Relaxed structures: CuCNS

The amount of Rh in CuCNS was varied, by putting it in place of one Cu atom in cells of 72, 32 and 16 atoms. In each cell the atoms and the lattice relaxed.

CuCNS (P63mc), relaxed in PBEsol+U (Quantum ESPRESSO):
{"group": "P6_3mc", "cell": {"a": 3.864, "c": 10.928}, "sites": [["C", "2b", "1/3", "2/3", 0.2808], ["Cu", "2b", "1/3", "2/3", 0.9982], ["N", "2b", "1/3", "2/3", 0.1733], ["S", "2b", "1/3", "2/3", 0.4327]]}

Rh substituting for Cu in CuCNS (P63mc), 5.56% Rh, spin-polarized, relaxed in r2SCAN (our DFT code):
{"group": "P3m1", "cell": {"a": 11.343, "c": 10.967}, "sites": [["C", "1a", 0, 0, 0.6931], ["C", "1b", "1/3", "2/3", 0.7224], ["C", "1c", "2/3", "1/3", 0.7224], ["C", "3d", 0.2221, 0.4442, 0.2221], ["C", "3d", 0.2334, 0.1167, 0.2199], ["C", "3d", 0.5556, 0.1111, 0.2224], ["C", "6e", 0.0004, 0.3343, 0.7224], ["Cu", "1b", "1/3", "2/3", 0.0007], ["Cu", "1c", "2/3", "1/3", 0.0007], ["Cu", "3d", 0.2224, 0.4449, 0.5003], ["Cu", "3d", 0.231, 0.1155, 0.497], ["Cu", "3d", 0.5556, 0.1112, 0.5005], ["Cu", "6e", 0.3329, 0.0013, 0.0007], ["N", "1a", 0, 0, 0.7993], ["N", "1b", "1/3", "2/3", 0.8286], ["N", "1c", "2/3", "1/3", 0.8286], ["N", "3d", 0.2222, 0.4443, 0.3284], ["N", "3d", 0.2385, 0.1193, 0.326], ["N", "3d", 0.5556, 0.1112, 0.3286], ["N", "6e", 0.0004, 0.3351, 0.8286], ["Rh", "1a", 0, 0, 0.9882], ["S", "1a", 0, 0, 0.5426], ["S", "1b", "1/3", "2/3", 0.5707], ["S", "1c", "2/3", "1/3", 0.5708], ["S", "3d", 0.2204, 0.1102, 0.0683], ["S", "3d", 0.2221, 0.4441, 0.0706], ["S", "3d", 0.5555, 0.1109, 0.0707], ["S", "6e", 0.0006, 0.334, 0.5708]]}

Rh substituting for Cu in CuCNS (P63mc), 5.56% Rh, spin-polarized, relaxed in PBEsol (our DFT code) (doubtful):
{"group": "P3m1", "cell": {"a": 11.234, "c": 10.899}, "sites": [["C", "1a", 0, 0, 0.7006], ["C", "1b", "1/3", "2/3", 0.7219], ["C", "1c", "2/3", "1/3", 0.7217], ["C", "3d", 0.222, 0.444, 0.2215], ["C", "3d", 0.2353, 0.1176, 0.2197], ["C", "3d", 0.5556, 0.1113, 0.2216], ["C", "6e", 0.0002, 0.3343, 0.722], ["Cu", "1b", "1/3", "2/3", 0.0007], ["Cu", "1c", "2/3", "1/3", 0.0005], ["Cu", "3d", 0.2224, 0.4447, 0.5002], ["Cu", "3d", 0.2275, 0.1137, 0.4973], ["Cu", "3d", 0.5554, 0.1108, 0.5002], ["Cu", "6e", 0.3322, 0.0022, 0.0009], ["N", "1a", 0, 0, 0.8084], ["N", "1b", "1/3", "2/3", 0.8294], ["N", "1c", "2/3", "1/3", 0.8292], ["N", "3d", 0.2222, 0.4443, 0.329], ["N", "3d", 0.2382, 0.1191, 0.3273], ["N", "3d", 0.5556, 0.1112, 0.3291], ["N", "6e", 0.335, 0.0001, 0.8294], ["Rh", "1a", 0, 0, 0.9918], ["S", "1a", 0, 0, 0.5486], ["S", "1b", "1/3", "2/3", 0.5689], ["S", "1c", "2/3", "1/3", 0.5688], ["S", "3d", 0.2179, 0.1089, 0.0667], ["S", "3d", 0.2218, 0.4437, 0.0686], ["S", "3d", 0.5553, 0.1107, 0.0686], ["S", "6e", 0.0004, 0.3337, 0.5691]]}

Rh substituting for Cu in CuCNS (P63mc), 5.56% Rh, spin-polarized, relaxed in HSE06 (our DFT code):
{"group": "P3m1", "cell": {"a": 11.652, "c": 11.002}, "sites": [["C", "1a", 0, 0, 0.6928], ["C", "1b", "1/3", "2/3", 0.7219], ["C", "1c", "2/3", "1/3", 0.722], ["C", "3d", 0.2221, 0.4442, 0.2217], ["C", "3d", 0.2303, 0.1152, 0.22], ["C", "3d", 0.5556, 0.1111, 0.2219], ["C", "6e", 0.0002, 0.3339, 0.7219], ["Cu", "1b", "1/3", "2/3", 0.0024], ["Cu", "1c", "2/3", "1/3", 0.0025], ["Cu", "3d", 0.2224, 0.4448, 0.5022], ["Cu", "3d", 0.2304, 0.1152, 0.4994], ["Cu", "3d", 0.5556, 0.1112, 0.5024], ["Cu", "6e", 0.333, 0.0008, 0.0024], ["N", "1a", 0, 0, 0.7979], ["N", "1b", "1/3", "2/3", 0.827], ["N", "1c", "2/3", "1/3", 0.8271], ["N", "3d", 0.2222, 0.4443, 0.3269], ["N", "3d", 0.2359, 0.118, 0.325], ["N", "3d", 0.5556, 0.1112, 0.3271], ["N", "6e", 0.0002, 0.3342, 0.8271], ["Rh", "1a", 0, 0, 0.9899], ["S", "1a", 0, 0, 0.5426], ["S", "1b", "1/3", "2/3", 0.5705], ["S", "1c", "2/3", "1/3", 0.5706], ["S", "3d", 0.2204, 0.1102, 0.0688], ["S", "3d", 0.2221, 0.4442, 0.0704], ["S", "3d", 0.5555, 0.1109, 0.0705], ["S", "6e", 0.0005, 0.334, 0.5706]]}

Rh substituting for Cu in CuCNS (P63mc), 12.5% Rh, relaxed in r2SCAN (our DFT code) (doubtful: a missing or small moment may come from starting with too little spin, or none):
{"group": "P3m1", "cell": {"a": 7.514, "c": 11.002}, "sites": [["C", "1a", 0, 0, 0.2969], ["C", "1c", "2/3", "1/3", 0.7772], ["C", "3d", 0.1762, 0.3524, 0.7787], ["C", "3d", 0.5, 0.0001, 0.2759], ["Cu", "1c", "2/3", "1/3", 0.4997], ["Cu", "3d", 0.008, 0.504, 0.9975], ["Cu", "3d", 0.1703, 0.3407, 0.5026], ["N", "1a", 0, 0, 0.1908], ["N", "1c", "2/3", "1/3", 0.6712], ["N", "3d", 0.0006, 0.5003, 0.1701], ["N", "3d", 0.1778, 0.3555, 0.6727], ["Rh", "1a", 0, 0, 0.0044], ["S", "1a", 0, 0, 0.4474], ["S", "1c", "2/3", "1/3", 0.9283], ["S", "3d", 0.1637, 0.3275, 0.9304], ["S", "3d", 0.5004, 0.0007, 0.4271]]}

Rh substituting for Cu in CuCNS (P63mc), 12.5% Rh, relaxed in PBEsol (our DFT code) (doubtful: a missing or small moment may come from starting with too little spin, or none):
{"group": "P3m1", "cell": {"a": 7.452, "c": 10.942}, "sites": [["C", "1a", 0, 0, 0.2949], ["C", "1c", "2/3", "1/3", 0.7775], ["C", "3d", 0.1771, 0.3542, 0.7788], ["C", "3d", 0.5002, 0.0004, 0.2764], ["Cu", "1c", "2/3", "1/3", 0.4997], ["Cu", "3d", 0.0064, 0.5032, 0.9978], ["Cu", "3d", 0.1699, 0.3397, 0.5023], ["N", "1a", 0, 0, 0.1874], ["N", "1c", "2/3", "1/3", 0.6704], ["N", "3d", 0.0004, 0.5002, 0.1693], ["N", "3d", 0.1776, 0.3552, 0.6716], ["Rh", "1a", 0, 0, 0.0044], ["S", "1a", 0, 0, 0.4464], ["S", "1c", "2/3", "1/3", 0.9299], ["S", "3d", 0.1639, 0.3279, 0.9318], ["S", "3d", 0.5004, 0.0007, 0.4287]]}

Rh substituting for Cu in CuCNS (P63mc), 25% Rh, spin-polarized, relaxed in r2SCAN (our DFT code) (doubtful):
16
Lattice="3.7186 0 0 -1.8593 3.2204 0 0 0 22.2467" pbc="T T T"
N 0 2.147 2.044
C 0 2.147 3.21
S 0 2.147 4.871
Cu 1.859 1.073 5.666
N 1.859 1.073 7.545
C 1.859 1.073 8.71
S 1.859 1.073 10.371
Cu 0 2.147 11.16
N 0 2.147 13.037
C 0 2.147 14.202
S 0 2.147 15.863
Cu 1.859 1.073 16.656
N 1.859 1.073 18.528
C 1.859 1.073 19.695
S 1.859 1.073 21.393
Rh 0 2.147 22.156

Rh substituting for Cu in CuCNS (P63mc), 25% Rh, spin-polarized, relaxed in PBEsol (our DFT code):
16
Lattice="3.6891 0 0 -1.8445 3.1948 0 0 0 22.1084" pbc="T T T"
N 0 2.13 2.003
C 0 2.13 3.177
S 0 2.13 4.841
Cu 1.845 1.065 5.621
N 1.845 1.065 7.48
C 1.845 1.065 8.652
S 1.845 1.065 10.316
Cu 0 2.13 11.087
N 0 2.13 12.945
C 0 2.13 14.117
S 0 2.13 15.782
Cu 1.845 1.065 16.555
N 1.845 1.065 18.409
C 1.845 1.065 19.583
S 1.845 1.065 21.282
Rh 0 2.13 22.044

Rh substituting for Cu in CuCNS (P63mc), 25% Rh, spin-polarized, relaxed in PBEsol+U (Quantum ESPRESSO):
16
Lattice="3.7474 0 0 -1.8737 3.2453 0 0 0 22.2359" pbc="T T T"
N 0 2.164 2.003
C 0 2.164 3.181
S 0 2.164 4.837
Cu 1.874 1.082 5.624
N 1.874 1.082 7.528
C 1.874 1.082 8.702
S 1.874 1.082 10.36
Cu 0 2.164 11.136
N 0 2.164 13.039
C 0 2.164 14.213
S 0 2.164 15.872
Cu 1.874 1.082 16.65
N 1.874 1.082 18.549
C 1.874 1.082 19.726
S 1.874 1.082 21.424
Rh 0 2.164 22.168

Rh substituting for Cu in CuCNS (P63mc), 25% Rh, spin-polarized, relaxed in TM (VASP):
16
Lattice="3.6875 0 0 -1.8438 3.1935 0 0 0 22.3839" pbc="T T T"
N 0 2.129 2.058
C 0 2.129 3.233
S 0 2.129 4.894
Cu 1.844 1.064 5.699
N 1.844 1.064 7.591
C 1.844 1.064 8.765
S 1.844 1.064 10.426
Cu 0 2.129 11.229
N 0 2.129 13.118
C 0 2.129 14.292
S 0 2.129 15.954
Cu 1.844 1.064 16.759
N 1.844 1.064 18.644
C 1.844 1.064 19.82
S 1.844 1.064 21.519
Rh 0 2.129 22.312
